Relaxed structures: KBiO2

Hydrostatic pressure was applied to KBiO2. The atoms and the lattice relaxed at each pressure.

KBiO2 (R-3m), unstable to distortion according to a learned potential, relaxed in BLYP (VASP):
{"group": "R-3m", "cell": {"a": 3.676, "c": 19.152}, "sites": [["Bi", "3a", 0, 0, 0], ["K", "3b", 0, 0, 0.5], ["O", "6c", 0, 0, 0.2659]]}

KBiO2 (R-3m), unstable to distortion according to a learned potential, relaxed in r2SCAN+D3(BJ) (VASP):
{"group": "R-3m", "cell": {"a": 3.573, "c": 18.604}, "sites": [["Bi", "3a", 0, 0, 0], ["K", "3b", 0, 0, 0.5], ["O", "6c", 0, 0, 0.265]]}

KBiO2 (R-3m), unstable to distortion according to a learned potential, relaxed in PBE+D3 (SIESTA):
{"group": "R-3m", "cell": {"a": 3.623, "c": 18.847}, "sites": [["Bi", "3a", 0, 0, 0], ["K", "3b", 0, 0, 0.5], ["O", "6c", 0, 0, 0.2642]]}

KBiO2 (R-3m), at 2.5 GPa, relaxed in r2SCAN (our DFT code):
{"group": "R-3m", "cell": {"a": 3.562, "c": 18.448}, "sites": [["Bi", "3a", 0, 0, 0], ["K", "3b", 0, 0, 0.5], ["O", "6c", 0, 0, 0.2644]]}

KBiO2 (R-3m), at 2.5 GPa, relaxed in PBEsol (our DFT code):
{"group": "R-3m", "cell": {"a": 3.544, "c": 18.376}, "sites": [["Bi", "3a", 0, 0, 0], ["K", "3b", 0, 0, 0.5], ["O", "6c", 0, 0, 0.2636]]}

KBiO2 (R-3m), at 2.5 GPa, relaxed in BLYP (VASP):
{"group": "R-3m", "cell": {"a": 3.639, "c": 18.84}, "sites": [["Bi", "3a", 0, 0, 0], ["K", "3b", 0, 0, 0.5], ["O", "6c", 0, 0, 0.2646]]}

KBiO2 (R-3m), at 2.5 GPa, relaxed in r2SCAN+D3(BJ) (VASP):
{"group": "R-3m", "cell": {"a": 3.544, "c": 18.361}, "sites": [["Bi", "3a", 0, 0, 0], ["K", "3b", 0, 0, 0.5], ["O", "6c", 0, 0, 0.264]]}

KBiO2 (R-3m), at 2.5 GPa, relaxed in PBE+D3 (SIESTA):
{"group": "R-3m", "cell": {"a": 3.589, "c": 18.545}, "sites": [["Bi", "3a", 0, 0, 0], ["K", "3b", 0, 0, 0.5], ["O", "6c", 0, 0, 0.263]]}

KBiO2 (R-3m), at 5 GPa, relaxed in r2SCAN (our DFT code):
{"group": "R-3m", "cell": {"a": 3.536, "c": 18.224}, "sites": [["Bi", "3a", 0, 0, 0], ["K", "3b", 0, 0, 0.5], ["O", "6c", 0, 0, 0.2635]]}

KBiO2 (R-3m), at 5 GPa, relaxed in PBEsol (our DFT code):
{"group": "R-3m", "cell": {"a": 3.517, "c": 18.152}, "sites": [["Bi", "3a", 0, 0, 0], ["K", "3b", 0, 0, 0.5], ["O", "6c", 0, 0, 0.2627]]}

KBiO2 (R-3m), at 5 GPa, relaxed in BLYP (VASP):
{"group": "R-3m", "cell": {"a": 3.608, "c": 18.577}, "sites": [["Bi", "3a", 0, 0, 0], ["K", "3b", 0, 0, 0.5], ["O", "6c", 0, 0, 0.2636]]}

KBiO2 (R-3m), at 5 GPa, relaxed in r2SCAN+D3(BJ) (VASP):
{"group": "R-3m", "cell": {"a": 3.52, "c": 18.15}, "sites": [["Bi", "3a", 0, 0, 0], ["K", "3b", 0, 0, 0.5], ["O", "6c", 0, 0, 0.2632]]}

KBiO2 (R-3m), at 5 GPa, relaxed in PBE+D3 (SIESTA):
{"group": "R-3m", "cell": {"a": 3.559, "c": 18.294}, "sites": [["Bi", "3a", 0, 0, 0], ["K", "3b", 0, 0, 0.5], ["O", "6c", 0, 0, 0.262]]}

KBiO2 (R-3m), at 7.5 GPa, relaxed in r2SCAN (our DFT code):
{"group": "R-3m", "cell": {"a": 3.512, "c": 18.028}, "sites": [["Bi", "3a", 0, 0, 0], ["K", "3b", 0, 0, 0.5], ["O", "6c", 0, 0, 0.2627]]}

KBiO2 (R-3m), at 7.5 GPa, relaxed in PBEsol (our DFT code):
{"group": "R-3m", "cell": {"a": 3.493, "c": 17.958}, "sites": [["Bi", "3a", 0, 0, 0], ["K", "3b", 0, 0, 0.5], ["O", "6c", 0, 0, 0.2619]]}

KBiO2 (R-3m), at 7.5 GPa, relaxed in BLYP (VASP):
{"group": "R-3m", "cell": {"a": 3.58, "c": 18.352}, "sites": [["Bi", "3a", 0, 0, 0], ["K", "3b", 0, 0, 0.5], ["O", "6c", 0, 0, 0.2628]]}

KBiO2 (R-3m), at 7.5 GPa, relaxed in r2SCAN+D3(BJ) (VASP):
{"group": "R-3m", "cell": {"a": 3.498, "c": 17.964}, "sites": [["Bi", "3a", 0, 0, 0], ["K", "3b", 0, 0, 0.5], ["O", "6c", 0, 0, 0.2624]]}

KBiO2 (R-3m), at 7.5 GPa, relaxed in PBE+D3 (SIESTA):
{"group": "R-3m", "cell": {"a": 3.533, "c": 18.081}, "sites": [["Bi", "3a", 0, 0, 0], ["K", "3b", 0, 0, 0.5], ["O", "6c", 0, 0, 0.2611]]}
